TaMoP2Cl2 (P-6m2)

The starting structure is that of MoS2 (P6_3/mmc), with S replaced by equal parts of P and Cl and half of the Mo replaced by Ta in one ordered arrangement.

The geometry is from PBE+D3(BJ) (VASP, 450 eV cutoff) under symmetry constraints.

Computing times, on virtual CPUs of a shared server
Method | k-points | One run
PBE+D3(BJ) (VASP) | 14×14×3 | 92 s on 1 CPU
r2SCAN+rVV10 (VASP) | 14×14×3 | 7.1 min on 1 CPU
One run is the wall time to compute the 6-atom cell from scratch, at fixed geometry with those k-points, plus any analysis of its bands, orbitals and charges, which differs between methods.

A machine-learned potential finds that this structure, once disturbed, distorts and gains at least 32 meV per atom. The density of states is a broadened average over interpolated bands, and can be 20% or more from the value at the Fermi level itself. The formation energy's elemental references include orthorhombic P.

data_TaMoP2Cl2
_symmetry_space_group_name_H-M 'P-6m2'
_symmetry_Int_Tables_number 187
_cell_length_a 3.084
_cell_length_b 3.084
_cell_length_c 12.602
_cell_angle_alpha 90
_cell_angle_beta 90
_cell_angle_gamma 120
loop_
_atom_site_label
_atom_site_fract_x
_atom_site_fract_y
_atom_site_fract_z
P1 0.6667 0.3333 0.3655
Cl1 0.3333 0.6667 0.1416
Mo1 0.3333 0.6667 0.5
Ta1 0.6667 0.3333 0

Formation energy (eV/atom): PBE+D3(BJ) gives −0.441
Volume per atom (Å³): PBE+D3(BJ) gives 17.31
Density of states at E_F (states/eV per atom): PBE+D3(BJ) gives 0.66

It has no band gap in PBE+D3(BJ), and the states at the Fermi level are mainly Mo d, Ta d and P p. Local-orbital vdW-DF in the program SIESTA disagrees on the volume per atom, giving 19.63 Å³.